Relaxed structures: VSi2

Biaxial strain was applied to VSi2 in the (11-20) plane. Positive strain is tensile. The atoms and the rest of the lattice relaxed, so that the only stress is the imposed one.

VSi2 (P6222), relaxed in SCAN (VASP):
{"group": "P6_222", "cell": {"a": 4.536, "c": 6.301}, "sites": [["Si", "6i", 0.1625, 0.3249, 0], ["V", "3c", 0, 0.5, "2/3"]]}

VSi2 (P6222), relaxed in MS0 (VASP):
{"group": "P6_222", "cell": {"a": 4.548, "c": 6.313}, "sites": [["Si", "6i", 0.1624, 0.3248, 0], ["V", "3c", 0, 0.5, "2/3"]]}

VSi2 (P6222), -1% biaxial strain in the (11-20) plane, relaxed in r2SCAN (our DFT code):
{"group": "C222", "cell": {"a": 4.547, "b": 7.771, "c": 6.258}, "sites": [["Si", "4g", 0, 0.1631, 0], ["Si", "8l", 0.2436, 0.0812, 0.667], ["V", "2b", 0, 0.5, 0], ["V", "4k", 0.25, 0.25, 0.333]]}

VSi2 (P6222), -1% biaxial strain in the (11-20) plane, relaxed in PBEsol (our DFT code):
{"group": "C222", "cell": {"a": 4.54, "b": 7.758, "c": 6.254}, "sites": [["Si", "4g", 0, 0.1637, 0], ["Si", "8l", 0.2445, 0.0814, 0.667], ["V", "2b", 0, 0.5, 0], ["V", "4k", 0.25, 0.25, 0.333]]}

VSi2 (P6222), -1% biaxial strain in the (11-20) plane, relaxed in LDA (GPAW):
{"group": "C222", "cell": {"a": 4.519, "b": 7.72, "c": 6.221}, "sites": [["Si", "4g", 0, 0.1638, 0], ["Si", "8l", 0.2448, 0.0815, 0.667], ["V", "2b", 0, 0.5, 0], ["V", "4k", 0.25, 0.25, 0.333]]}

VSi2 (P6222), -1% biaxial strain in the (11-20) plane, relaxed in SCAN (VASP):
{"group": "C222", "cell": {"a": 4.554, "b": 7.778, "c": 6.238}, "sites": [["Si", "4g", 0, 0.163, 0], ["Si", "8l", 0.2435, 0.081, 0.667], ["V", "2b", 0, 0.5, 0], ["V", "4k", 0.25, 0.25, 0.3331]]}

VSi2 (P6222), -1% biaxial strain in the (11-20) plane, relaxed in MS0 (VASP):
{"group": "C222", "cell": {"a": 4.565, "b": 7.799, "c": 6.25}, "sites": [["Si", "4g", 0, 0.163, 0], ["Si", "8l", 0.2434, 0.081, 0.667], ["V", "2b", 0, 0.5, 0], ["V", "4k", 0.25, 0.25, 0.3331]]}

VSi2 (P6222), -1% biaxial strain in the (11-20) plane, relaxed in HSE06 (our DFT code):
{"group": "C222", "cell": {"a": 4.537, "b": 7.752, "c": 6.228}, "sites": [["Si", "4g", 0, 0.1632, 0], ["Si", "8l", 0.2437, 0.0811, 0.6669], ["V", "2b", 0, 0.5, 0], ["V", "4k", 0.25, 0.25, 0.3331]]}

VSi2 (P6222), +1% biaxial strain in the (11-20) plane, relaxed in LDA (GPAW):
{"group": "C222", "cell": {"a": 4.486, "b": 7.875, "c": 6.346}, "sites": [["Si", "4g", 0, 0.1628, 0], ["Si", "8l", 0.2452, 0.0819, 0.6664], ["V", "2b", 0, 0.5, 0], ["V", "4k", 0.25, 0.25, 0.3336]]}

VSi2 (P6222), +1% biaxial strain in the (11-20) plane, relaxed in SCAN (VASP):
{"group": "C222", "cell": {"a": 4.513, "b": 7.935, "c": 6.364}, "sites": [["Si", "4g", 0, 0.1621, 0], ["Si", "8l", 0.2439, 0.0812, 0.6666], ["V", "2b", 0, 0.5, 0], ["V", "4k", 0.25, 0.25, 0.3348]]}

VSi2 (P6222), +1% biaxial strain in the (11-20) plane, relaxed in MS0 (VASP):
{"group": "C222", "cell": {"a": 4.531, "b": 7.956, "c": 6.376}, "sites": [["Si", "4g", 0, 0.1618, 0], ["Si", "8l", 0.2438, 0.0814, 0.6664], ["V", "2b", 0, 0.5, 0], ["V", "4k", 0.25, 0.25, 0.3335]]}

VSi2 (P6222), +1% biaxial strain in the (11-20) plane, relaxed in HSE06 (our DFT code):
{"group": "C222", "cell": {"a": 4.506, "b": 7.909, "c": 6.353}, "sites": [["Si", "4g", 0, 0.1619, 0], ["Si", "8l", 0.244, 0.0815, 0.6664], ["V", "2b", 0, 0.5, 0], ["V", "4k", 0.25, 0.25, 0.3335]]}

VSi2 (P6222), +2% biaxial strain in the (11-20) plane, relaxed in r2SCAN (our DFT code):
{"group": "C222", "cell": {"a": 4.503, "b": 8.006, "c": 6.448}, "sites": [["Si", "4g", 0, 0.1615, 0], ["Si", "8l", 0.2443, 0.0817, 0.6661], ["V", "2b", 0, 0.5, 0], ["V", "4k", 0.25, 0.25, 0.3338]]}

VSi2 (P6222), +2% biaxial strain in the (11-20) plane, relaxed in PBEsol (our DFT code):
{"group": "C222", "cell": {"a": 4.494, "b": 7.993, "c": 6.443}, "sites": [["Si", "4g", 0, 0.1621, 0], ["Si", "8l", 0.2451, 0.082, 0.6661], ["V", "2b", 0, 0.5, 0], ["V", "4k", 0.25, 0.25, 0.3339]]}

VSi2 (P6222), +2% biaxial strain in the (11-20) plane, relaxed in LDA (GPAW):
{"group": "C222", "cell": {"a": 4.47, "b": 7.953, "c": 6.409}, "sites": [["Si", "4g", 0, 0.1623, 0], ["Si", "8l", 0.2454, 0.0821, 0.6662], ["V", "2b", 0, 0.5, 0], ["V", "4k", 0.25, 0.25, 0.3339]]}

VSi2 (P6222), +2% biaxial strain in the (11-20) plane, relaxed in SCAN (VASP):
{"group": "C222", "cell": {"a": 4.497, "b": 8.014, "c": 6.427}, "sites": [["Si", "4g", 0, 0.1614, 0], ["Si", "8l", 0.2441, 0.0816, 0.6663], ["V", "2b", 0, 0.5, 0], ["V", "4k", 0.25, 0.25, 0.3345]]}

VSi2 (P6222), +2% biaxial strain in the (11-20) plane, relaxed in MS0 (VASP):
{"group": "C222", "cell": {"a": 4.515, "b": 8.035, "c": 6.439}, "sites": [["Si", "4g", 0, 0.1612, 0], ["Si", "8l", 0.2439, 0.0817, 0.6661], ["V", "2b", 0, 0.5, 0], ["V", "4k", 0.25, 0.25, 0.3335]]}

VSi2 (P6222), +2% biaxial strain in the (11-20) plane, relaxed in HSE06 (our DFT code):
{"group": "C222", "cell": {"a": 4.491, "b": 7.987, "c": 6.416}, "sites": [["Si", "4g", 0, 0.1612, 0], ["Si", "8l", 0.2442, 0.0819, 0.6662], ["V", "2b", 0, 0.5, 0], ["V", "4k", 0.25, 0.25, 0.3336]]}

VSi2 (P6222), +2% biaxial strain in the (11-20) plane, relaxed in HISS (our DFT code):
{"group": "C222", "cell": {"a": 4.46, "b": 7.933, "c": 6.379}, "sites": [["Si", "4g", 0, 0.161, 0], ["Si", "8l", 0.2445, 0.0822, 0.6661], ["V", "2b", 0, 0.5, 0], ["V", "4k", 0.25, 0.25, 0.3331]]}

VSi2 (P6222), +2% biaxial strain in the (11-20) plane, other dimensions held, relaxed in r2SCAN (our DFT code):
{"group": "C222", "cell": {"a": 4.532, "b": 8.006, "c": 6.448}, "sites": [["Si", "4g", 0, 0.1616, 0], ["Si", "8l", 0.2441, 0.0815, 0.6663], ["V", "2b", 0, 0.5, 0], ["V", "4k", 0.25, 0.25, 0.3337]]}

VSi2 (P6222), +2% biaxial strain in the (11-20) plane, other dimensions held, relaxed in PBEsol (our DFT code):
{"group": "C222", "cell": {"a": 4.524, "b": 7.993, "c": 6.443}, "sites": [["Si", "4g", 0, 0.1623, 0], ["Si", "8l", 0.2449, 0.0819, 0.6663], ["V", "2b", 0, 0.5, 0], ["V", "4k", 0.25, 0.25, 0.3337]]}

VSi2 (P6222), +2% biaxial strain in the (11-20) plane, other dimensions held, relaxed in LDA (GPAW):
{"group": "C222", "cell": {"a": 4.502, "b": 7.953, "c": 6.409}, "sites": [["Si", "4g", 0, 0.1625, 0], ["Si", "8l", 0.2452, 0.082, 0.6663], ["V", "2b", 0, 0.5, 0], ["V", "4k", 0.25, 0.25, 0.3338]]}

VSi2 (P6222), +2% biaxial strain in the (11-20) plane, other dimensions held, relaxed in SCAN (VASP):
{"group": "C222", "cell": {"a": 4.536, "b": 8.014, "c": 6.427}, "sites": [["Si", "4g", 0, 0.1616, 0], ["Si", "8l", 0.2438, 0.0815, 0.6663], ["V", "2b", 0, 0.5, 0], ["V", "4k", 0.25, 0.25, 0.334]]}

VSi2 (P6222), +2% biaxial strain in the (11-20) plane, other dimensions held, relaxed in MS0 (VASP):
{"group": "C222", "cell": {"a": 4.548, "b": 8.035, "c": 6.439}, "sites": [["Si", "4g", 0, 0.1613, 0], ["Si", "8l", 0.2437, 0.0815, 0.6663], ["V", "2b", 0, 0.5, 0], ["V", "4k", 0.25, 0.25, 0.3335]]}

VSi2 (P6222), +2% biaxial strain in the (11-20) plane, other dimensions held, relaxed in HSE06 (our DFT code):
{"group": "C222", "cell": {"a": 4.521, "b": 7.987, "c": 6.416}, "sites": [["Si", "4g", 0, 0.1615, 0], ["Si", "8l", 0.244, 0.0817, 0.6663], ["V", "2b", 0, 0.5, 0], ["V", "4k", 0.25, 0.25, 0.3336]]}
